Trigonal Si7C4Ge3 from first principles

The starting structure is that of SiC (F-43m), with 3/7 of the C replaced by Ge in one ordered arrangement.

Method
r2SCAN: meta-GGA DFT (our DFT code), gave the structure
PBEsol: plane-wave DFT (our DFT code), relaxed for itself
PET-OMat-S: machine-learned potential, relaxed for itself

Computing times, on virtual CPUs of a shared AMD EPYC server
Method | k-points | One run
r2SCAN (our DFT code) | 5×5×5 | 56 s on 1 CPU
r2SCAN (VASP) | 5×5×5 | not given
PBEsol (our DFT code) | 5×5×5 | 31 s on 1 CPU
r2SCAN+SOC (our DFT code) | 5×5×5 | 66 s on 2 CPUs
HLE17 (VASP) | 5×5×5 | not given
HSE06 (our DFT code) | 2×2×2 | 32 s on 1 CPU
HSE06 (VASP) | 2×2×2 | not given
PET-OMat-S | n/a | under 1 s on 1 CPU
One run is the wall time to compute the 14-atom cell from scratch, at fixed geometry with those k-points, plus any analysis of its bands, orbitals and charges, which differs between methods. Semilocal runs correct the energies, forces and stresses of HSE06 (our DFT code) and HSE06 (VASP) for a coarse k-mesh, and a single run's time leaves them out.

The formation energy's elemental references include diamond-cubic C. The hardness isn't simulated, but is estimated as 0.151 times the shear modulus, by Teter's empirical rule. In tests on known covalent crystals, that was typically within 20% of the measured hardness, and at times 50% off. It leaves out the hardening of real samples by alloying, dopants and other defects.

Structure
{"space_group": "R3 (No. 146, hexagonal axes)", "abc_angstrom": [9.053, 9.053, 8.429], "angles": [90, 90, 120], "sites": [["C", "9b", 0.4357, 0.2888, 0.2974], ["C", "3a", 0, 0, 0.2531], ["Si", "9b", 0.4998, 0.1252, 0.228], ["Si", "9b", 0.203, 0.2185, 0.1943], ["Si", "3a", 0, 0, 0.4779], ["Ge", "9b", 0.1457, 0.426, 0.2867]]}

Properties
Property | r2SCAN | PBEsol | PET-OMat-S
Formation energy (eV/atom) | 0.121 | 0.132 | 0.144
Bulk modulus (GPa) | n/a | 135 | 126
Vickers hardness estimate (GPa) | n/a | 15.3 | 14.5
Shear modulus (GPa) | n/a | 102 | 96

Stability
At 0 K, PBEsol finds no imaginary vibration at the zone centre. In r2SCAN it is unstable against its elements.